Relaxed structures: MgMoN2

Biaxial strain was applied to MgMoN2 in the (0001) plane. Positive strain is tensile. The atoms and the rest of the lattice relaxed, so that the only stress is the imposed one.

MgMoN2 (P63/mmc), -1.5% biaxial strain in the (0001) plane, relaxed in PBEsol (VASP):
{"group": "P6_3/mmc", "cell": {"a": 2.855, "c": 10.563}, "sites": [["Mg", "2a", 0, 0, 0], ["Mo", "2d", "1/3", "2/3", 0.75], ["N", "4f", "1/3", "2/3", 0.1278]]}

MgMoN2 (P63/mmc), +1.5% biaxial strain in the (0001) plane, relaxed in PBEsol (VASP):
{"group": "P6_3/mmc", "cell": {"a": 2.942, "c": 10.453}, "sites": [["Mg", "2a", 0, 0, 0], ["Mo", "2d", "1/3", "2/3", 0.75], ["N", "4f", "1/3", "2/3", 0.1281]]}

MgMoN2 (P63/mmc), +3% biaxial strain in the (0001) plane, relaxed in PBEsol (VASP):
{"group": "P6_3/mmc", "cell": {"a": 2.986, "c": 10.404}, "sites": [["Mg", "2a", 0, 0, 0], ["Mo", "2d", "1/3", "2/3", 0.75], ["N", "4f", "1/3", "2/3", 0.1282]]}

MgMoN2 (P63/mmc), +3% biaxial strain in the (0001) plane, other dimensions held, relaxed in PBEsol (VASP):
{"group": "P6_3/mmc", "cell": {"a": 2.986, "c": 10.506}, "sites": [["Mg", "2a", 0, 0, 0], ["Mo", "2d", "1/3", "2/3", 0.75], ["N", "4f", "1/3", "2/3", 0.1288]]}
